Relaxed structures: EuPb3

Shear strain was applied to EuPb3 between [110] and [001]. The strain is the decrease of the right angle between them, in hundredths of a radian. Only the atoms relaxed in the strained cells.

EuPb3 (P4/mmm), spin-polarized, relaxed in PBEsol (VASP):
{"group": "P4/mmm", "cell": {"a": 4.858, "c": 4.826}, "sites": [["Eu", "1a", 0, 0, 0], ["Pb", "1c", 0.5, 0.5, 0], ["Pb", "2e", 0, 0.5, 0.5]]}

EuPb3 (P4/mmm), spin-polarized, relaxed in r2SCAN (VASP):
{"group": "P4/mmm", "cell": {"a": 4.929, "c": 4.892}, "sites": [["Eu", "1a", 0, 0, 0], ["Pb", "1c", 0.5, 0.5, 0], ["Pb", "2e", 0, 0.5, 0.5]]}

EuPb3 (P4/mmm), +1.8% shear strain between [110] and [001], spin-polarized, relaxed in PBEsol (VASP):
{"group": "C2/m", "cell": {"a": 6.872, "b": 6.871, "c": 4.825, "beta": 91.03}, "sites": [["Eu", "2a", 0, 0, 0], ["Pb", "2b", 0, 0.5, 0], ["Pb", "4f", 0.25, 0.25, 0.5]]}

EuPb3 (P4/mmm), +3.6% shear strain between [110] and [001], spin-polarized, relaxed in PBEsol (VASP):
{"group": "C2/m", "cell": {"a": 6.872, "b": 6.871, "c": 4.826, "beta": 92.06}, "sites": [["Eu", "2a", 0, 0, 0], ["Pb", "2b", 0, 0.5, 0], ["Pb", "4f", 0.25, 0.25, 0.5]]}

EuPb3 (P4/mmm), +3.6% shear strain between [110] and [001], spin-polarized, relaxed in r2SCAN (VASP):
{"group": "C2/m", "cell": {"a": 6.971, "b": 6.97, "c": 4.894, "beta": 92.06}, "sites": [["Eu", "2a", 0, 0, 0], ["Pb", "2b", 0, 0.5, 0], ["Pb", "4f", 0.25, 0.25, 0.5]]}

EuPb3 (P4/mmm), +5.4% shear strain between [110] and [001], spin-polarized, relaxed in PBEsol (VASP):
{"group": "C2/m", "cell": {"a": 6.874, "b": 6.871, "c": 4.827, "beta": 93.09}, "sites": [["Eu", "2a", 0, 0, 0], ["Pb", "2b", 0, 0.5, 0], ["Pb", "4f", 0.25, 0.25, 0.5]]}
